Relaxed structures: AgCuS

Films of AgCuS with (100) faces were cut to different thicknesses. Each has the bulk's composition, and bare surfaces. The in-plane lattice was held at the bulk's, and all atoms relaxed.

The (100) surface of AgCuS (Cmcm), 5.9 Å film, relaxed in PBEsol (GPAW):
18
Lattice="8.0565 0 0 0 6.7525 0 0 0 16.9059" pbc="T T F"
S 2.261 2.242 6.211
S 6.289 4.511 6.211
Cu 2.261 0.217 6.933
Ag 0.247 3.376 6.901
Ag 4.275 3.376 6.901
Cu 6.289 6.535 6.933
Ag 0.247 0 8.453
Ag 4.275 0 8.453
S 6.289 1.408 8.453
Cu 2.261 2.321 8.453
Cu 6.289 4.431 8.453
S 2.261 5.344 8.453
Cu 2.261 0.217 9.973
Ag 0.247 3.376 10.005
Ag 4.275 3.376 10.005
Cu 6.289 6.535 9.973
S 2.261 2.242 10.695
S 6.289 4.511 10.695
